Relaxed structures: RbZn2BO3Br2

In RbZn2BO3Br2, one Br atom in 8 was replaced by S, Cl or Se. All runs used one cell of 36 atoms, in which the atoms and the lattice relaxed.

RbZn2BO3Br2 (R32), relaxed in r2SCAN+D4:
{"group": "R32", "cell": {"a": 4.978, "c": 29.252}, "sites": [["B", "3b", 0, 0, 0.5], ["Br", "6c", 0, 0, 0.2722], ["O", "9e", 0, 0.2761, 0.5], ["Rb", "3a", 0, 0, 0], ["Zn", "6c", 0, 0, 0.1903]]}

S substituting for Br in RbZn2BO3Br2 (R32), 1 in 8, spin-polarized, relaxed in r2SCAN:
{"group": "R3", "cell": {"a": 9.957, "c": 29.432}, "sites": [["B", "3a", 0, 0, 0.0002], ["B", "9b", 0.0007, 0.4999, 0.0001], ["Br", "3a", 0, 0, 0.7723], ["Br", "9b", 0.0005, 0.5016, 0.2283], ["Br", "9b", 0.1656, 0.8321, 0.1051], ["O", "9b", 0.0009, 0.8624, 0.0001], ["O", "9b", 0.0283, 0.3337, 0.3333], ["O", "9b", 0.0295, 0.8356, 0.3332], ["O", "9b", 0.1663, 0.6957, 0.3337], ["Rb", "3a", 0, 0, 0.4997], ["Rb", "9b", 0.1667, 0.3357, 0.8334], ["S", "3a", 0, 0, 0.2297], ["Zn", "3a", 0, 0, 0.3058], ["Zn", "3a", 0, 0, 0.6905], ["Zn", "9b", 0.1662, 0.8325, 0.6434], ["Zn", "9b", 0.1673, 0.8319, 0.0234]]}

S substituting for Br in RbZn2BO3Br2 (R32), 1 in 8, spin-polarized, relaxed in PBEsol:
{"group": "R3", "cell": {"a": 9.962, "c": 28.919}, "sites": [["B", "3a", 0, 0, 0.9999], ["B", "9b", 0.1666, 0.3341, 0.3333], ["Br", "3a", 0, 0, 0.2264], ["Br", "9b", 0.0001, 0.5013, 0.7731], ["Br", "9b", 0.0006, 0.501, 0.2269], ["O", "9b", 0.0001, 0.3612, 0.0002], ["O", "9b", 0.0288, 0.8331, 0.333], ["O", "9b", 0.1388, 0.138, 0.9999], ["O", "9b", 0.1689, 0.6958, 0.3333], ["Rb", "3a", 0, 0, 0.5002], ["Rb", "9b", 0.0032, 0.5008, 0.4998], ["S", "3a", 0, 0, 0.7714], ["Zn", "3a", 0, 0, 0.3091], ["Zn", "3a", 0, 0, 0.6945], ["Zn", "9b", 0.0002, 0.5007, 0.6904], ["Zn", "9b", 0.0018, 0.5012, 0.3096]]}

S substituting for Br in RbZn2BO3Br2 (R32), 1 in 8, spin-polarized, relaxed in r2SCAN+D4:
{"group": "R3", "cell": {"a": 9.94, "c": 29.219}, "sites": [["B", "3a", 0, 0, 0.4999], ["B", "9b", 0.1665, 0.3341, 0.8333], ["Br", "3a", 0, 0, 0.7271], ["Br", "9b", 0.0002, 0.5013, 0.7277], ["Br", "9b", 0.1653, 0.8315, 0.6056], ["O", "9b", 0.0003, 0.3614, 0.5001], ["O", "9b", 0.029, 0.833, 0.8329], ["O", "9b", 0.1387, 0.1378, 0.4999], ["O", "9b", 0.169, 0.696, 0.8334], ["Rb", "3a", 0, 0, 0.0004], ["Rb", "9b", 0.0027, 0.5, 0.9998], ["S", "3a", 0, 0, 0.2708], ["Zn", "3a", 0, 0, 0.1944], ["Zn", "3a", 0, 0, 0.8093], ["Zn", "9b", 0.0002, 0.5008, 0.1902], ["Zn", "9b", 0.0019, 0.5014, 0.8098]]}

Cl substituting for Br in RbZn2BO3Br2 (R32), 1 in 8, relaxed in r2SCAN:
{"group": "R3", "cell": {"a": 9.967, "c": 29.201}, "sites": [["B", "3a", 0, 0, 0.9993], ["B", "9b", 0.0002, 0.5001, 0.9997], ["Br", "3a", 0, 0, 0.7743], ["Br", "9b", 0.0022, 0.5035, 0.7717], ["Br", "9b", 0.0042, 0.5042, 0.2278], ["Cl", "3a", 0, 0, 0.2295], ["O", "9b", 0, 0.8621, 0.9993], ["O", "9b", 0.0004, 0.3623, 0.9997], ["O", "9b", 0.0285, 0.8332, 0.3316], ["O", "9b", 0.1669, 0.6956, 0.3344], ["Rb", "3a", 0, 0, 0.498], ["Rb", "9b", 0.1683, 0.3408, 0.8361], ["Zn", "3a", 0, 0, 0.3073], ["Zn", "3a", 0, 0, 0.6922], ["Zn", "9b", 0.0014, 0.501, 0.31], ["Zn", "9b", 0.1662, 0.8324, 0.0228]]}

Cl substituting for Br in RbZn2BO3Br2 (R32), 1 in 8, relaxed in PBEsol:
{"group": "R3", "cell": {"a": 9.973, "c": 28.707}, "sites": [["B", "3a", 0, 0, 0.9996], ["B", "9b", 0.0002, 0.5001, 0.9996], ["Br", "3a", 0, 0, 0.7754], ["Br", "9b", 0.0007, 0.502, 0.773], ["Br", "9b", 0.0023, 0.5025, 0.2265], ["Cl", "3a", 0, 0, 0.2283], ["O", "9b", 0.0004, 0.3621, 0.9996], ["O", "9b", 0.0281, 0.8332, 0.3316], ["O", "9b", 0.1382, 0.1382, 0.9996], ["O", "9b", 0.1669, 0.6953, 0.3342], ["Rb", "3a", 0, 0, 0.4989], ["Rb", "9b", 0.1692, 0.341, 0.8358], ["Zn", "3a", 0, 0, 0.3069], ["Zn", "3a", 0, 0, 0.6923], ["Zn", "9b", 0.0011, 0.5008, 0.3097], ["Zn", "9b", 0.1665, 0.8325, 0.0232]]}

Cl substituting for Br in RbZn2BO3Br2 (R32), 1 in 8, relaxed in r2SCAN+D4:
{"group": "R3", "cell": {"a": 9.952, "c": 28.982}, "sites": [["B", "3a", 0, 0, 0.499], ["B", "9b", 0.0002, 0.5001, 0.4998], ["Br", "3a", 0, 0, 0.2751], ["Br", "9b", 0.0035, 0.5044, 0.2722], ["Br", "9b", 0.0056, 0.5052, 0.7272], ["Cl", "3a", 0, 0, 0.729], ["O", "9b", 0, 0.862, 0.499], ["O", "9b", 0.0005, 0.3622, 0.4996], ["O", "9b", 0.0284, 0.8332, 0.8317], ["O", "9b", 0.1669, 0.6955, 0.8347], ["Rb", "3a", 0, 0, 0.9973], ["Rb", "9b", 0.168, 0.3408, 0.3364], ["Zn", "3a", 0, 0, 0.1925], ["Zn", "3a", 0, 0, 0.8072], ["Zn", "9b", 0.0017, 0.5012, 0.8098], ["Zn", "9b", 0.1661, 0.8325, 0.5229]]}

Se substituting for Br in RbZn2BO3Br2 (R32), 1 in 8, spin-polarized, relaxed in r2SCAN:
{"group": "R3", "cell": {"a": 9.96, "c": 29.641}, "sites": [["B", "3a", 0, 0, 0.9994], ["B", "9b", 0.1665, 0.3338, 0.333], ["Br", "3a", 0, 0, 0.2299], ["Br", "9b", 0.0015, 0.4997, 0.2282], ["Br", "9b", 0.0031, 0.5007, 0.7714], ["O", "9b", 0.0007, 0.3618, 0.9998], ["O", "9b", 0.0288, 0.8329, 0.3339], ["O", "9b", 0.1386, 0.1376, 0.9995], ["O", "9b", 0.1687, 0.6964, 0.332], ["Rb", "3a", 0, 0, 0.4989], ["Rb", "9b", 0.1674, 0.8307, 0.8354], ["Se", "3a", 0, 0, 0.7713], ["Zn", "3a", 0, 0, 0.3112], ["Zn", "3a", 0, 0, 0.6917], ["Zn", "9b", 0.0014, 0.501, 0.6901], ["Zn", "9b", 0.0015, 0.5005, 0.3094]]}

Se substituting for Br in RbZn2BO3Br2 (R32), 1 in 8, spin-polarized, relaxed in PBEsol:
{"group": "R3", "cell": {"a": 9.967, "c": 29.1}, "sites": [["B", "3a", 0, 0, 0.9995], ["B", "9b", 0.1665, 0.3338, 0.333], ["Br", "3a", 0, 0, 0.2284], ["Br", "9b", 0.0007, 0.4994, 0.2269], ["Br", "9b", 0.0021, 0.5005, 0.7727], ["O", "9b", 0.0006, 0.3615, 0.9998], ["O", "9b", 0.0285, 0.8329, 0.3338], ["O", "9b", 0.1388, 0.138, 0.9996], ["O", "9b", 0.1687, 0.696, 0.332], ["Rb", "3a", 0, 0, 0.4993], ["Rb", "9b", 0.1676, 0.8309, 0.8352], ["Se", "3a", 0, 0, 0.7729], ["Zn", "3a", 0, 0, 0.3107], ["Zn", "3a", 0, 0, 0.6922], ["Zn", "9b", 0.0012, 0.5009, 0.6905], ["Zn", "9b", 0.0013, 0.5005, 0.3091]]}

Se substituting for Br in RbZn2BO3Br2 (R32), 1 in 8, spin-polarized, relaxed in r2SCAN+D4:
{"group": "R3", "cell": {"a": 9.944, "c": 29.427}, "sites": [["B", "3a", 0, 0, 0.0007], ["B", "9b", 0.0005, 0.4998, 0.0003], ["Br", "3a", 0, 0, 0.7705], ["Br", "9b", 0.1663, 0.3354, 0.1057], ["Br", "9b", 0.1675, 0.3369, 0.5615], ["O", "9b", 0.0009, 0.8623, 0.0007], ["O", "9b", 0.0283, 0.334, 0.3336], ["O", "9b", 0.0296, 0.8354, 0.3347], ["O", "9b", 0.1662, 0.6954, 0.3327], ["Rb", "3a", 0, 0, 0.5014], ["Rb", "9b", 0.0033, 0.5028, 0.4979], ["Se", "3a", 0, 0, 0.2281], ["Zn", "3a", 0, 0, 0.3081], ["Zn", "3a", 0, 0, 0.6889], ["Zn", "9b", 0.1671, 0.8322, 0.6431], ["Zn", "9b", 0.1672, 0.3349, 0.0241]]}
